PtAs (P-3m1)

The starting structure is a calculated one from the Alexandria database (agm004117057).

How was it computed?
The geometry is from r2SCAN (our DFT code, 500 eV cutoff) under symmetry constraints. Values from PBEsol (our DFT code) follow a separate relaxation.

Computing times, on virtual CPUs of a shared AMD EPYC server
Method | k-points | One run
r2SCAN (our DFT code) | 11×11×6 | 42 s on 1 CPU
PBEsol (our DFT code) | 11×11×6 | 29 s on 1 CPU
SCAN (GPAW) | 11×11×6 | not given
rMS-RPBEl (VASP) | 11×11×6 | not given
HSE06 (our DFT code) | 9×9×5 | 42 s on 4 CPUs
HSE12s (our DFT code) | 9×9×5 | 69 s on 4 CPUs
RPA@r2SCAN (VASP) | n/a | not given
One run is the wall time to compute the 4-atom cell from scratch, at fixed geometry with those k-points, plus any analysis of its bands, orbitals and charges, which differs between methods. The RPA's time for a cell covers about twenty starts of its program, on the primitive cell and several k-meshes, which count as one run.

The plasma energy is the unscreened one, from the bands' slopes on the Fermi surface, which was sampled on a fine grid of its own, and not on the k-mesh. It is not the plasmon's energy, which is shifted by transitions between bands. Among metals that have been measured, Drude fits to optical data mostly come within 10% of such values for simple and noble metals. They are up to about 40% lower for transition metals and their compounds, and lower still for strongly correlated ones. The mean over directions is a root mean square. Spin-orbit coupling can matter with Pt: in tests on metals with 5d elements, it lowered the plasma energy by 5% typically and 17% at most. The resistivity is only the part that phonons cause in a perfect, ordered crystal, by the Boltzmann equation with harmonic phonons and no thermal expansion. In tests, half of 74 compounds measured 1.1 to 2 times r2SCAN's value, or 1.2 to 2.1 times PBEsol's, in part from their defects. A quarter measured more, carbides often several times as much, and a few about a third less than was computed. Spin-orbit coupling is left out, and can matter with Pt: in tests with Ta, W, Re, Ir and Pt, leaving it out put the resistivity 4 to 36% low. The mean over directions is the inverse of the mean conductivity, and is near a polycrystal's value.

Where are the atoms?
The crystal is trigonal (P-3m1). Its primitive cell in JSON:
{"lattice_angstrom": [[3.8366, 0.0, 0.0], [-1.9183, 3.3226, 0.0], [0.0, 0.0, 6.0853]], "species": ["As", "As", "Pt", "Pt"], "fractional": [[0.0, 0.0, 0.2934], [0.0, 0.0, 0.7066], [0.3333, 0.6667, 0.1365], [0.6667, 0.3333, 0.8635]]}

What is known of its stability?
At 0 K, r2SCAN finds no imaginary vibration in a supercell of 128 atoms. The RPA's numerical error is about 5 meV per atom in a crystal with a clear gap and 15 in one without, or at times three times that, so it doesn't resolve smaller differences. In RPA@r2SCAN (VASP), at the r2SCAN geometry, this crystal's formation energy from the elements is −0.322 eV/atom.

What does the calculation predict?
Formation energy (eV/atom): r2SCAN gives −0.403, PBEsol gives −0.334
Volume per atom (Å³): r2SCAN gives 19.39, PBEsol gives 19.16
Resistivity from phonons at 300 K (mean over directions), in μΩ cm: r2SCAN gives 9.4, PBEsol gives 9.6
Drude plasma energy (mean over directions), in eV: r2SCAN gives 6.87, PBEsol gives 6.74

It has no band gap in r2SCAN, and the states at the Fermi level are mainly As p and Pt d. It has none in HSE06 or HSE12s either.